Relaxed structures from a DFT study of Sb on B's site in BN (F-43m)

They can include metastable forms, forms that only their symmetry keeps from distorting, and reference structures, such as a clean host or a free molecule. Many lattices were held, and may come from another functional.

A supercell with the defect (31 B, 32 N and 1 Sb atoms, charge +1, net moment 1 μB), relaxed in r2SCAN:
64
Lattice="0 7.2267 0 -7.2267 0 0 0 0 7.2267" pbc="T T T"
B -5.329 1.871 0.015
B -3.619 3.619 0
B -1.872 5.328 0.015
B -5.376 5.375 0
Sb -0.093 0.093 0.093
N -2.714 0.897 0.897
N -4.476 2.748 0.906
N -0.897 2.714 0.897
N -6.32 4.506 0.906
N -2.749 4.475 0.906
N -4.507 6.32 0.906
N -6.052 1.091 1.091
N -1.091 6.052 1.091
B -3.6 1.814 1.815
B -5.405 3.621 1.817
B -1.815 3.599 1.815
B -3.622 5.404 1.817
B -5.329 0.014 1.872
B -7.199 1.863 1.863
B -0.015 5.328 1.872
B -1.863 7.198 1.863
N -4.476 0.906 2.749
N -0.897 0.897 2.714
N -6.314 2.742 2.742
N -2.708 2.708 2.708
N -4.518 4.517 2.716
N -0.906 4.475 2.749
N -6.323 6.323 2.705
N -2.742 6.313 2.743
B -5.405 1.817 3.622
B -1.815 1.814 3.6
B -3.614 3.614 3.615
B 0 3.619 3.619
B -5.415 5.415 3.612
B -1.817 5.405 3.622
B -7.225 7.224 3.609
B -3.619 7.226 3.619
N -6.32 0.906 4.507
N -2.749 0.906 4.476
N -4.518 2.716 4.518
N -0.906 2.748 4.476
N -6.323 4.504 4.505
N -2.716 4.517 4.518
N -4.505 6.322 4.505
N -0.906 6.32 4.507
B -1.872 0.014 5.329
B -0.015 1.871 5.329
B -5.376 -0.001 5.376
B -3.622 1.817 5.405
B -5.415 3.612 5.415
B -1.817 3.621 5.405
B -3.612 5.415 5.416
B 0 5.375 5.376
N -1.091 1.091 6.053
N -6.208 6.208 6.209
N -4.507 0.906 6.32
N -6.323 2.704 6.324
N -2.742 2.742 6.314
N -4.505 4.504 6.323
N -0.906 4.506 6.32
N -2.704 6.323 6.324
B -1.863 1.863 7.199
B -7.225 3.609 7.225
B -3.609 7.224 7.225

A supercell with the defect (107 B, 108 N and 1 Sb atoms, charge +1, net moment 1 μB), relaxed in r2SCAN:
216
Lattice="0 10.84 0 -10.84 0 0 0 0 10.84" pbc="T T T"
B -7.209 0.001 0.001
B -8.932 1.884 0.016
B -7.196 3.643 0.001
B -9.027 5.42 0
B -5.422 5.422 0
B -7.211 7.212 0.001
B -3.643 7.197 0.001
B -0.001 7.209 0.001
B -1.884 8.932 0.016
B -8.98 8.98 0.002
B -5.42 9.027 0
Sb -0.089 0.09 0.089
N -6.316 0.907 0.907
N -2.718 0.896 0.895
N -4.518 2.714 0.903
N -0.896 2.718 0.895
N -8.07 2.767 0.909
N -9.931 4.52 0.905
N -6.31 4.529 0.905
N -2.714 4.518 0.903
N -8.124 6.319 0.906
N -4.529 6.31 0.905
N -0.907 6.316 0.906
N -9.935 8.114 0.909
N -6.319 8.124 0.906
N -2.767 8.07 0.909
N -8.114 9.935 0.909
N -4.52 9.931 0.905
N -9.658 1.099 1.099
N -1.099 9.659 1.099
B -7.192 1.824 1.823
B -3.621 1.81 1.809
B -9.013 3.642 1.819
B -5.413 3.62 1.81
B -1.81 3.621 1.809
B -10.838 5.417 1.812
B -7.218 5.423 1.812
B -3.62 5.414 1.81
B -9.023 7.212 1.816
B -5.423 7.218 1.812
B -1.823 7.192 1.823
B -7.212 9.024 1.816
B -3.641 9.014 1.819
B -5.417 10.838 1.812
B -8.931 0.017 1.884
B -10.808 1.872 1.872
B -0.016 8.932 1.884
B -1.872 10.809 1.872
N -4.518 0.903 2.714
N -0.896 0.896 2.718
N -6.309 2.719 2.719
N -2.708 2.708 2.708
N -8.119 4.527 2.719
N -4.515 4.515 2.713
N -0.903 4.518 2.714
N -9.933 6.316 2.717
N -6.322 6.322 2.715
N -2.719 6.309 2.719
N -8.126 8.126 2.714
N -4.527 8.119 2.719
N -9.935 9.935 2.712
N -6.316 9.933 2.717
N -8.07 0.91 2.767
N -9.923 2.753 2.753
N -0.91 8.07 2.767
N -2.753 9.923 2.753
B -7.196 0.002 3.643
B -9.013 1.819 3.641
B -5.413 1.811 3.62
B -1.81 1.81 3.621
B -10.835 3.635 3.635
B -7.218 3.62 3.62
B -3.614 3.614 3.614
B -9.027 5.423 3.621
B -5.419 5.42 3.617
B -1.81 5.414 3.62
B -7.223 7.224 3.619
B -3.62 7.218 3.62
B -0.001 7.197 3.643
B -9.025 9.025 3.623
B -5.422 9.027 3.621
B -1.819 9.014 3.641
B -10.837 10.837 3.625
B -3.635 10.835 3.635
N -9.931 0.905 4.519
N -6.31 0.905 4.529
N -2.714 0.903 4.518
N -8.119 2.719 4.527
N -4.515 2.713 4.515
N -0.903 2.714 4.518
N -9.933 4.527 4.527
N -6.321 4.52 4.52
N -2.713 4.515 4.515
N -8.127 6.324 4.52
N -4.52 6.321 4.52
N -0.905 6.31 4.529
N -9.934 8.124 4.522
N -6.325 8.127 4.52
N -2.719 8.119 4.527
N -8.124 9.934 4.522
N -4.527 9.933 4.527
N -0.905 9.931 4.519
B -9.027 0 5.42
B -5.422 0 5.422
B -10.838 1.812 5.417
B -7.218 1.812 5.423
B -3.62 1.811 5.413
B -9.027 3.622 5.422
B -5.419 3.617 5.419
B -1.81 3.62 5.413
B -7.224 5.422 5.422
B -3.617 5.42 5.419
B 0 5.422 5.422
B -9.029 7.224 5.422
B -5.422 7.224 5.422
B -1.812 7.218 5.423
B -7.223 9.03 5.422
B -3.622 9.027 5.422
B 0 9.027 5.42
B -1.812 10.838 5.417
N -8.124 0.906 6.319
N -4.53 0.905 6.309
N -0.907 0.907 6.316
N -9.933 2.718 6.315
N -6.323 2.715 6.322
N -2.719 2.719 6.309
N -8.127 4.521 6.324
N -4.52 4.52 6.32
N -0.905 4.529 6.309
N -9.935 6.32 6.32
N -6.324 6.324 6.324
N -2.715 6.322 6.322
N -8.127 8.127 6.322
N -4.521 8.127 6.324
N -0.906 8.124 6.319
N -9.935 9.935 6.32
N -6.32 9.935 6.32
N -2.718 9.933 6.315
B -7.211 0.001 7.211
B -3.643 0.002 7.196
B -0.001 0.001 7.208
B -9.023 1.817 7.212
B -5.423 1.812 7.218
B -1.824 1.824 7.192
B -7.223 3.62 7.223
B -3.62 3.62 7.217
B -0.001 3.643 7.196
B -9.029 5.422 7.223
B -5.422 5.422 7.224
B -1.812 5.423 7.218
B -7.225 7.225 7.225
B -3.62 7.224 7.223
B -0.001 7.212 7.211
B -9.027 9.028 7.211
B -5.422 9.03 7.223
B -1.816 9.024 7.212
N -9.935 0.91 8.114
N -6.319 0.906 8.124
N -2.767 0.91 8.069
N -8.126 2.714 8.126
N -4.527 2.719 8.119
N -0.91 2.767 8.07
N -9.934 4.523 8.124
N -6.325 4.521 8.127
N -2.719 4.527 8.119
N -8.127 6.322 8.127
N -4.521 6.324 8.127
N -0.906 6.319 8.124
N -9.937 8.105 8.105
N -6.322 8.127 8.127
N -2.714 8.126 8.126
N -8.105 9.937 8.105
N -4.523 9.934 8.124
N -0.91 9.935 8.114
B -1.884 0.017 8.931
B -0.017 1.884 8.931
B -8.98 0.003 8.98
B -5.42 0 9.027
B -7.212 1.817 9.023
B -3.641 1.819 9.013
B -9.025 3.623 9.025
B -5.422 3.622 9.026
B -1.819 3.642 9.013
B -7.224 5.422 9.029
B -3.622 5.423 9.026
B 0 5.42 9.027
B -9.027 7.212 9.027
B -5.422 7.224 9.029
B -1.816 7.212 9.023
B -7.211 9.028 9.027
B -3.623 9.025 9.025
B -0.002 8.98 8.98
N -1.099 1.099 9.658
N -9.814 9.815 9.814
N -8.114 0.91 9.935
N -4.52 0.905 9.931
N -9.935 2.711 9.935
N -6.316 2.718 9.933
N -2.753 2.753 9.923
N -8.124 4.523 9.933
N -4.527 4.527 9.932
N -0.905 4.52 9.931
N -9.935 6.32 9.935
N -6.32 6.32 9.935
N -2.718 6.316 9.933
N -8.105 8.105 9.937
N -4.523 8.124 9.933
N -0.91 8.114 9.935
N -6.32 9.935 9.935
N -2.712 9.935 9.935
B -5.417 1.812 10.838
B -1.872 1.872 10.808
B -10.837 3.626 10.837
B -3.635 3.635 10.834
B -1.812 5.417 10.838
B -3.626 10.837 10.837

A supercell with the defect (31 B, 32 N and 1 Sb atoms, charge +1, net moment 1 μB), relaxed in HSE06 with r2SCAN's correction to the forces for the k-mesh:
64
Lattice="0 7.1949 0 -7.1949 0 0 0 0 7.1949" pbc="T T T"
B -5.304 1.865 0.01
B -1.862 5.306 0.01
Sb -0.097 0.1 0.096
N -2.703 0.892 0.893
N -4.457 2.736 0.903
N -0.894 2.702 0.893
N -6.293 4.486 0.902
N -2.737 4.456 0.903
N -4.487 6.291 0.902
N -6.026 1.084 1.085
N -1.085 6.025 1.084
B -3.583 1.808 1.804
B -5.38 3.606 1.807
B -1.805 3.586 1.804
B -3.604 5.382 1.807
B -5.304 0.013 1.862
B -7.167 1.855 1.852
B -0.011 5.306 1.862
B -1.853 7.169 1.853
N -4.457 0.902 2.737
N -0.894 0.892 2.702
N -6.286 2.73 2.73
N -2.697 2.696 2.696
N -4.499 4.497 2.704
N -0.903 4.456 2.737
N -6.296 6.295 2.692
N -2.731 6.284 2.73
B -3.603 0 3.602
B -5.38 1.81 3.603
B -1.805 1.808 3.583
B -7.193 3.605 3.602
B -3.597 3.599 3.596
B -5.39 5.393 3.595
B -1.808 5.382 3.603
B -7.192 7.194 3.592
N -6.293 0.901 4.487
N -2.738 0.902 4.456
N -4.499 2.704 4.498
N -0.903 2.736 4.456
N -6.295 4.485 4.486
N -2.705 4.497 4.498
N -4.486 6.294 4.486
N -0.903 6.291 4.487
B -1.862 0.013 5.303
B -0.011 1.865 5.303
B -5.352 0.002 5.351
B -3.604 1.81 5.379
B -5.39 3.598 5.39
B -1.808 3.606 5.379
B -3.596 5.393 5.39
B 0 5.355 5.352
N -1.086 1.084 6.025
N -6.186 6.185 6.185
N -4.487 0.901 6.292
N -6.296 2.691 6.296
N -2.731 2.73 6.285
N -4.486 4.485 6.295
N -0.903 4.486 6.292
N -2.693 6.295 6.295
B -1.853 1.855 7.166
B -7.192 3.595 7.191
B -3.603 3.605 7.192
B -5.352 5.355 7.194
B -3.592 7.194 7.191

A supercell with the defect (31 B, 32 N and 1 Sb atoms, charge +1, net moment 1 μB), relaxed in PBEsol with r2SCAN's correction to the forces for the k-mesh:
64
Lattice="0 7.2134 0 -7.2134 0 0 0 0 7.2134" pbc="T T T"
B -5.322 1.87 0.012
B -1.868 5.325 0.01
Sb -0.077 0.086 0.077
N -2.707 0.895 0.895
N -4.468 2.743 0.906
N -0.896 2.704 0.895
N -6.31 4.499 0.904
N -2.744 4.467 0.906
N -4.501 6.308 0.904
N -6.042 1.099 1.105
N -1.098 6.046 1.097
B -3.592 1.812 1.81
B -5.394 3.616 1.812
B -1.81 3.594 1.809
B -3.614 5.396 1.812
B -5.32 0.014 1.869
B -7.184 1.863 1.861
B -0.011 5.325 1.867
B -1.86 7.188 1.859
N -4.468 0.905 2.745
N -0.896 0.895 2.706
N -6.302 2.738 2.739
N -2.704 2.703 2.703
N -4.51 4.509 2.711
N -0.906 4.467 2.743
N -6.313 6.311 2.701
N -2.739 6.301 2.738
B -3.611 0 3.61
B -5.394 1.815 3.613
B -1.81 1.812 3.591
B -7.211 3.614 3.61
B -3.606 3.609 3.605
B -5.404 5.406 3.603
B -1.813 5.396 3.613
B -7.211 7.213 3.601
N -6.311 0.903 4.5
N -2.746 0.905 4.467
N -4.51 2.71 4.51
N -0.907 2.743 4.467
N -6.311 4.493 4.494
N -2.712 4.509 4.509
N -4.495 6.309 4.494
N -0.905 6.308 4.5
B -1.87 0.014 5.32
B -0.013 1.87 5.321
B -5.362 0.001 5.361
B -3.614 1.815 5.393
B -5.404 3.606 5.403
B -1.813 3.616 5.393
B -7.211 5.364 5.361
B -3.604 5.406 5.403
N -1.105 1.099 6.041
N -6.182 6.179 6.182
N -4.501 0.903 6.31
N -6.313 2.698 6.312
N -2.74 2.738 6.302
N -4.495 4.493 6.311
N -0.905 4.499 6.309
N -2.701 6.311 6.312
B -1.861 1.863 7.184
B -7.21 3.604 7.21
B -3.611 3.614 7.21
B -5.362 5.364 7.211
B -3.602 7.213 7.21
